Triclinic Mg2CdZnS4 from first principles

This crystal was derived from Mg2CdZnS4 (R3m; itself made from CdS by substitution) by rearranging the Zn and Cd atoms into a pattern of space group P1.

How was it computed?
HSE06: hybrid DFT (VASP), gave the structure
r2SCAN: meta-GGA DFT (VASP), relaxed for itself

Computing times, on virtual CPUs of a shared AMD EPYC server
Method | k-points | One run
HSE06 (VASP) | 2×2×1 | 4.1 min on 12 CPUs
r2SCAN (VASP) | 4×4×2 | 6.6 min on 16 CPUs
r2SCAN0 (VASP) | 2×2×1 | 3.1 min on 12 CPUs
One run is the wall time to compute the 24-atom cell from scratch, at fixed geometry with those k-points, plus any analysis of its bands, orbitals and charges, which differs between methods. Semilocal runs correct the energies, forces and stresses of HSE06 (VASP) for a coarse k-mesh, and a single run's time leaves them out.

The formation energy's elemental references include the S8 molecule. The HSE06 k-mesh is coarse, which can put its gap about 0.1 eV off.

Where are the atoms?
The crystal is triclinic (P1). Its primitive cell in extended XYZ format, in Å:
24
Lattice="-6.0038 3.4682 -0.0011 6.0019 3.4649 0.0026 -2.0048 -1.1578 -13.0304" pbc="T T T"
Mg -0.002 6.886 -0.018
Mg 1.998 3.497 -0.027
Mg -1.999 3.497 -0.031
Mg -2.02 1.164 -6.46
Mg -0.02 4.629 -6.463
Mg -3.963 4.597 -6.468
S 4.001 2.323 -5.624
S 0.018 2.297 -5.776
S -4.016 2.302 -5.627
S -2.109 3.532 -2.485
S -6.004 3.314 -2.47
S 2.11 3.532 -2.475
S -2.005 3.449 -12.153
S -0.019 0.013 -12.322
S 2.012 3.478 -12.32
S -2.018 1.281 -8.906
S -0.12 4.571 -8.913
S -3.892 4.557 -8.917
Zn -2.005 3.462 -9.775
Zn 3.998 2.308 -3.263
Zn -4.002 2.307 -3.265
Cd -0.011 0.013 -9.786
Cd 1.988 3.468 -9.785
Cd 0.004 2.292 -3.243

What does the calculation predict?
Band gap (eV): HSE06 gives 3.24, r2SCAN gives 2.66
Formation energy (eV/atom): HSE06 gives −1.188, r2SCAN gives −1.264
Volume per atom (Å³): HSE06 gives 22.59, r2SCAN gives 22.44

In HSE06 the gap is direct in this ordered cell; the valence edge is mainly S p; the conduction edge is mainly S s and Cd s. r2SCAN0 typically makes a semiconductor's gap 0.7 eV too wide. The hybrid r2SCAN0 in the program VASP disagrees on the band gap, giving 4.23 eV.

What is known of its stability?
At 0 K, the machine-learned potential PET-OMat-S finds no imaginary vibration at the zone centre.